Relaxed structures: SnSeS

In SnSeS, every S atom was replaced by O or Te. Each began in the structure of SnSeS, and the atoms and the lattice relaxed within its symmetry.

SnSeS (P3m1), relaxed in r2SCAN+D3(BJ) (VASP):
{"group": "P3m1", "cell": {"a": 3.742, "c": 24.337}, "sites": [["S", "1a", 0, 0, 0.569], ["S", "1a", 0, 0, 0.8093], ["S", "1b", "1/3", "2/3", 0.6916], ["S", "1c", "2/3", "1/3", 0.9311], ["Se", "1a", 0, 0, 0.0558], ["Se", "1a", 0, 0, 0.3153], ["Se", "1b", "1/3", "2/3", 0.1837], ["Se", "1c", "2/3", "1/3", 0.4442], ["Sn", "1b", "1/3", "2/3", 0.5098], ["Sn", "1b", "1/3", "2/3", 0.9902], ["Sn", "1c", "2/3", "1/3", 0.2495], ["Sn", "1c", "2/3", "1/3", 0.7505]]}

SnSeS (P3m1), relaxed in rev-vdW-DF2 (VASP):
{"group": "P3m1", "cell": {"a": 3.773, "c": 23.988}, "sites": [["S", "1a", 0, 0, 0.5706], ["S", "1a", 0, 0, 0.8112], ["S", "1b", "1/3", "2/3", 0.6899], ["S", "1c", "2/3", "1/3", 0.9295], ["Se", "1a", 0, 0, 0.0582], ["Se", "1a", 0, 0, 0.3174], ["Se", "1b", "1/3", "2/3", 0.1814], ["Se", "1c", "2/3", "1/3", 0.4419], ["Sn", "1b", "1/3", "2/3", 0.5096], ["Sn", "1b", "1/3", "2/3", 0.9904], ["Sn", "1c", "2/3", "1/3", 0.2493], ["Sn", "1c", "2/3", "1/3", 0.7505]]}

SnSeO (P3m1), unstable to distortion according to a learned potential, relaxed in r2SCAN+D3(BJ) (VASP):
{"group": "P3m1", "cell": {"a": 3.582, "c": 19.423}, "sites": [["O", "1a", 0, 0, 0.6199], ["O", "1a", 0, 0, 0.788], ["O", "1b", "1/3", "2/3", 0.7049], ["O", "1c", "2/3", "1/3", 0.8745], ["Se", "1a", 0, 0, 0.0056], ["Se", "1a", 0, 0, 0.3352], ["Se", "1b", "1/3", "2/3", 0.1648], ["Se", "1c", "2/3", "1/3", 0.496], ["Sn", "1b", "1/3", "2/3", 0.5852], ["Sn", "1b", "1/3", "2/3", 0.9223], ["Sn", "1c", "2/3", "1/3", 0.2505], ["Sn", "1c", "2/3", "1/3", 0.7531]]}

SnSeO (P3m1), unstable to distortion according to a learned potential, relaxed in rev-vdW-DF2 (VASP):
{"group": "P3m1", "cell": {"a": 3.619, "c": 19.327}, "sites": [["O", "1a", 0, 0, 0.6173], ["O", "1a", 0, 0, 0.7882], ["O", "1b", "1/3", "2/3", 0.7029], ["O", "1c", "2/3", "1/3", 0.8757], ["Se", "1a", 0, 0, 0.0105], ["Se", "1a", 0, 0, 0.3373], ["Se", "1b", "1/3", "2/3", 0.1629], ["Se", "1c", "2/3", "1/3", 0.4911], ["Sn", "1b", "1/3", "2/3", 0.5843], ["Sn", "1b", "1/3", "2/3", 0.9252], ["Sn", "1c", "2/3", "1/3", 0.2505], ["Sn", "1c", "2/3", "1/3", 0.7539]]}

SnTeSe (P3m1), relaxed in r2SCAN+D3(BJ) (VASP):
{"group": "P3m1", "cell": {"a": 3.97, "c": 25.541}, "sites": [["Se", "1a", 0, 0, 0.0764], ["Se", "1a", 0, 0, 0.3105], ["Se", "1b", "1/3", "2/3", 0.1907], ["Se", "1c", "2/3", "1/3", 0.4234], ["Sn", "1b", "1/3", "2/3", 0.0161], ["Sn", "1b", "1/3", "2/3", 0.4835], ["Sn", "1c", "2/3", "1/3", 0.2505], ["Sn", "1c", "2/3", "1/3", 0.7497], ["Te", "1a", 0, 0, 0.5539], ["Te", "1a", 0, 0, 0.8207], ["Te", "1b", "1/3", "2/3", 0.6789], ["Te", "1c", "2/3", "1/3", 0.9457]]}

SnTeSe (P3m1), relaxed in rev-vdW-DF2 (VASP):
{"group": "P3m1", "cell": {"a": 4.026, "c": 24.288}, "sites": [["Se", "1a", 0, 0, 0.0797], ["Se", "1a", 0, 0, 0.3143], ["Se", "1b", "1/3", "2/3", 0.1856], ["Se", "1c", "2/3", "1/3", 0.4207], ["Sn", "1b", "1/3", "2/3", 0.0152], ["Sn", "1b", "1/3", "2/3", 0.4844], ["Sn", "1c", "2/3", "1/3", 0.2495], ["Sn", "1c", "2/3", "1/3", 0.7497], ["Te", "1a", 0, 0, 0.562], ["Te", "1a", 0, 0, 0.8272], ["Te", "1b", "1/3", "2/3", 0.6734], ["Te", "1c", "2/3", "1/3", 0.9384]]}
